Relaxed structures: Ta4Nb11MoAs2P14

A second Mo atom was put on Nb sites at different distances from the first, in Mo-doped Ta2Nb6AsP7. All runs used one cell of 32 atoms, in which the atoms and the lattice relaxed.

Ta4Nb11MoAs2P14 (Imm2), relaxed in r2SCAN:
{"group": "Imm2", "cell": {"a": 6.678, "b": 6.703, "c": 22.894}, "sites": [["As", "4d", 0, 0.248, 0.8327], ["Mo", "2a", 0, 0, 0.7469], ["Nb", "2b", 0, 0.5, 0.747], ["Nb", "4c", 0.2431, 0, 0.3758], ["Nb", "4c", 0.2445, 0.5, 0.3761], ["Nb", "4d", 0, 0.2498, 0.6252], ["Nb", "8e", 0.2487, 0.2499, 0.0005], ["P", "2a", 0, 0, 0.46], ["P", "2a", 0, 0, 0.9586], ["P", "2b", 0, 0.5, 0.4601], ["P", "2b", 0, 0.5, 0.9581], ["P", "4c", 0.249, 0, 0.0839], ["P", "4c", 0.2493, 0.5, 0.0837], ["P", "4d", 0, 0.2504, 0.3334], ["P", "8e", 0.2499, 0.2469, 0.7083], ["Ta", "2a", 0, 0, 0.2504], ["Ta", "2b", 0, 0.5, 0.2499], ["Ta", "4d", 0, 0.2511, 0.1253]]}

Ta4Nb11MoAs2P14 (Imm2), relaxed in PBEsol:
{"group": "Imm2", "cell": {"a": 6.635, "b": 6.663, "c": 22.645}, "sites": [["As", "4d", 0, 0.2519, 0.8329], ["Mo", "2b", 0, 0.5, 0.7469], ["Nb", "2a", 0, 0, 0.7469], ["Nb", "4c", 0.2431, 0.5, 0.3758], ["Nb", "4c", 0.2443, 0, 0.3761], ["Nb", "4d", 0, 0.2504, 0.625], ["Nb", "8e", 0.2487, 0.2501, 0.0003], ["P", "2a", 0, 0, 0.4603], ["P", "2a", 0, 0, 0.9583], ["P", "2b", 0, 0.5, 0.4603], ["P", "2b", 0, 0.5, 0.9587], ["P", "4c", 0.2495, 0.5, 0.0839], ["P", "4c", 0.2497, 0, 0.0837], ["P", "4d", 0, 0.2497, 0.3337], ["P", "8e", 0.2494, 0.253, 0.7084], ["Ta", "2a", 0, 0, 0.25], ["Ta", "2b", 0, 0.5, 0.2503], ["Ta", "4d", 0, 0.2489, 0.1251]]}

Ta2Nb5MoAsP7 (Cm), close pair, relaxed in r2SCAN:
{"group": "Cm", "cell": {"a": 23.793, "b": 6.673, "c": 6.68, "beta": 106.3}, "sites": [["As", "2a", 0.1673, 0, 0.669], ["As", "2a", 0.1678, 0, 0.1659], ["Mo", "2a", 0.2538, 0, 0.0016], ["Mo", "2a", 0.3744, 0, 0.875], ["Nb", "2a", 0.2536, 0, 0.5061], ["Nb", "2a", 0.3743, 0, 0.3735], ["Nb", "4b", 0.1239, 0.2549, 0.874], ["Nb", "4b", 0.1243, 0.2562, 0.3741], ["Nb", "4b", 0.4991, 0.2507, 0.9989], ["Nb", "4b", 0.4992, 0.25, 0.4992], ["P", "2a", 0.0402, 0.5, 0.7902], ["P", "2a", 0.0402, 0.5, 0.29], ["P", "2a", 0.0412, 0, 0.7908], ["P", "2a", 0.0416, 0, 0.2919], ["P", "2a", 0.1668, 0.5, 0.1664], ["P", "2a", 0.1669, 0.5, 0.6672], ["P", "4b", 0.2915, 0.2499, 0.2886], ["P", "4b", 0.2925, 0.2479, 0.7962], ["P", "4b", 0.4154, 0.2475, 0.6677], ["P", "4b", 0.4157, 0.2477, 0.1635], ["Ta", "2a", 0.25, 0.5, 0.5008], ["Ta", "2a", 0.2506, 0.5, 0.9999], ["Ta", "2a", 0.3739, 0.5, 0.3727], ["Ta", "2a", 0.3749, 0.5, 0.8756]]}

Ta2Nb5MoAsP7 (Cm), close pair, relaxed in PBEsol:
{"group": "Cm", "cell": {"a": 23.518, "b": 6.638, "c": 6.643, "beta": 106.4}, "sites": [["As", "2a", 0.1671, 0, 0.6656], ["As", "2a", 0.1677, 0, 0.1694], ["Mo", "2a", 0.2538, 0, 0.5059], ["Mo", "2a", 0.3746, 0, 0.8738], ["Nb", "2a", 0.2538, 0, 0.0014], ["Nb", "2a", 0.3744, 0, 0.3755], ["Nb", "4b", 0.1241, 0.2551, 0.374], ["Nb", "4b", 0.1243, 0.256, 0.8746], ["Nb", "4b", 0.4993, 0.2505, 0.9995], ["Nb", "4b", 0.4994, 0.25, 0.4994], ["P", "2a", 0.04, 0.5, 0.7902], ["P", "2a", 0.04, 0.5, 0.29], ["P", "2a", 0.0411, 0, 0.2914], ["P", "2a", 0.0414, 0, 0.7912], ["P", "2a", 0.1665, 0.5, 0.6665], ["P", "2a", 0.1665, 0.5, 0.1666], ["P", "4b", 0.2913, 0.2496, 0.2942], ["P", "4b", 0.2925, 0.2478, 0.7888], ["P", "4b", 0.4154, 0.247, 0.1634], ["P", "4b", 0.4157, 0.2472, 0.6677], ["Ta", "2a", 0.2502, 0.5, 0.9992], ["Ta", "2a", 0.2504, 0.5, 0.5013], ["Ta", "2a", 0.3742, 0.5, 0.3754], ["Ta", "2a", 0.3753, 0.5, 0.8747]]}

Ta2Nb5MoAsP7 (Cm), middle pair, relaxed in r2SCAN:
{"group": "Cm", "cell": {"a": 23.793, "b": 6.677, "c": 6.677, "beta": 106.28}, "sites": [["As", "4b", 0.4167, 0.2502, 0.1636], ["Mo", "2a", 0.0028, 0.5, 0.2515], ["Mo", "2a", 0.374, 0.5, 0.8658], ["Nb", "2a", 0.0028, 0, 0.2532], ["Nb", "2a", 0.3731, 0, 0.3784], ["Nb", "2a", 0.3733, 0, 0.8678], ["Nb", "2a", 0.3744, 0.5, 0.3818], ["Nb", "4b", 0.1249, 0.2501, 0.3752], ["Nb", "4b", 0.2501, 0.252, 0.7511], ["Nb", "4b", 0.2502, 0.2505, 0.2489], ["P", "2a", 0.1663, 0.5, 0.667], ["P", "2a", 0.1663, 0, 0.1653], ["P", "2a", 0.1664, 0, 0.6675], ["P", "2a", 0.1666, 0.5, 0.1659], ["P", "2a", 0.2898, 0, 0.5394], ["P", "2a", 0.291, 0.5, 0.543], ["P", "2a", 0.2913, 0, 0.0412], ["P", "2a", 0.2929, 0.5, 0.0404], ["P", "4b", 0.0415, 0.254, 0.5417], ["P", "4b", 0.0418, 0.2527, 0.0419], ["P", "4b", 0.4158, 0.2517, 0.669], ["Ta", "2a", 0.4991, 0.5, 0.7493], ["Ta", "2a", 0.4996, 0, 0.7516], ["Ta", "4b", 0.1247, 0.2509, 0.8745]]}

Ta2Nb5MoAsP7 (Cm), middle pair, relaxed in PBEsol:
{"group": "Cm", "cell": {"a": 23.524, "b": 6.638, "c": 6.64, "beta": 106.36}, "sites": [["As", "4b", 0.0834, 0.2502, 0.8366], ["Mo", "2a", 0.126, 0.5, 0.1341], ["Mo", "2a", 0.4972, 0.5, 0.7484], ["Nb", "2a", 0.1255, 0.5, 0.6184], ["Nb", "2a", 0.1267, 0, 0.6212], ["Nb", "2a", 0.1267, 0, 0.1325], ["Nb", "2a", 0.4971, 0, 0.7467], ["Nb", "4b", 0.2497, 0.2518, 0.2487], ["Nb", "4b", 0.2497, 0.2506, 0.7509], ["Nb", "4b", 0.3749, 0.2504, 0.6246], ["P", "2a", 0.2073, 0.5, 0.9595], ["P", "2a", 0.2089, 0, 0.9588], ["P", "2a", 0.2093, 0.5, 0.4575], ["P", "2a", 0.2105, 0, 0.4609], ["P", "2a", 0.3334, 0.5, 0.8338], ["P", "2a", 0.3336, 0, 0.3331], ["P", "2a", 0.3336, 0.5, 0.3334], ["P", "2a", 0.3337, 0, 0.8343], ["P", "4b", 0.0845, 0.2518, 0.3314], ["P", "4b", 0.4582, 0.2528, 0.9577], ["P", "4b", 0.4586, 0.2541, 0.4587], ["Ta", "2a", 0.0005, 0, 0.2485], ["Ta", "2a", 0.0006, 0.5, 0.2502], ["Ta", "4b", 0.375, 0.2508, 0.1253]]}

Ta2Nb5MoAsP7 (P1), far pair, relaxed in r2SCAN:
32
Lattice="0.0001 6.6792 0.0004 6.6719 0.0001 -0.0002 3.3362 -3.3402 -11.4211" pbc="T T T"
P 4.984 0.015 -10.52
P 8.362 0.015 -10.518
P 4.981 3.323 -10.489
P 8.363 3.322 -10.481
Nb 4.997 -1.635 -8.604
Nb 8.347 -1.627 -8.596
Nb 5.002 1.635 -8.604
Nb 8.343 1.628 -8.596
P 3.339 0 -7.617
P 6.669 -0.002 -7.624
As 3.349 3.34 -7.593
As 6.659 3.343 -7.602
Ta 5.005 0.001 -5.707
Ta 8.339 0.001 -5.718
Nb 1.666 3.339 -5.635
Mo 5.007 3.338 -5.632
P 6.651 5.01 -4.756
P 3.357 1.669 -4.749
P 6.652 1.67 -4.75
P 3.357 5.01 -4.749
Ta 3.343 -0.004 -2.852
Ta 6.665 -0.014 -2.856
Nb 6.67 3.353 -2.851
Nb 3.338 3.343 -2.849
P 1.667 1.663 -1.921
P 5.005 1.665 -1.916
P 1.654 5.015 -1.899
P 5.018 5.013 -1.893
Nb 3.335 1.662 -0.025
Nb 6.672 1.663 -0.018
Nb 3.335 5.016 -0.004
Mo 6.673 5.016 -0.011

Ta2Nb5MoAsP7 (P1), far pair, relaxed in PBEsol:
32
Lattice="0 6.6433 0.0006 6.629 0 -0.0002 3.3148 -3.3226 -11.2944" pbc="T T T"
P 4.952 0.013 -10.408
P 8.307 0.014 -10.406
P 4.95 3.306 -10.373
P 8.308 3.306 -10.366
Nb 4.965 -1.624 -8.507
Nb 8.294 -1.619 -8.501
Nb 4.968 1.623 -8.507
Nb 8.29 1.618 -8.5
P 3.316 -0.001 -7.538
P 6.627 -0.002 -7.546
As 3.327 3.321 -7.513
As 6.617 3.324 -7.523
Ta 4.973 0.001 -5.643
Ta 8.285 0.001 -5.649
Nb 1.655 3.321 -5.569
Mo 4.974 3.32 -5.568
P 3.335 1.664 -4.699
P 6.61 1.664 -4.698
P 3.335 4.979 -4.699
P 6.609 4.98 -4.705
Ta 3.321 -0.005 -2.817
Ta 6.623 -0.013 -2.82
Nb 3.318 3.326 -2.814
Nb 6.626 3.334 -2.815
P 1.657 1.657 -1.902
P 4.972 1.659 -1.895
P 1.644 4.985 -1.878
P 4.984 4.983 -1.872
Nb 3.313 1.653 -0.019
Nb 6.63 1.654 -0.016
Nb 3.313 4.989 0.001
Mo 6.63 4.989 -0.008
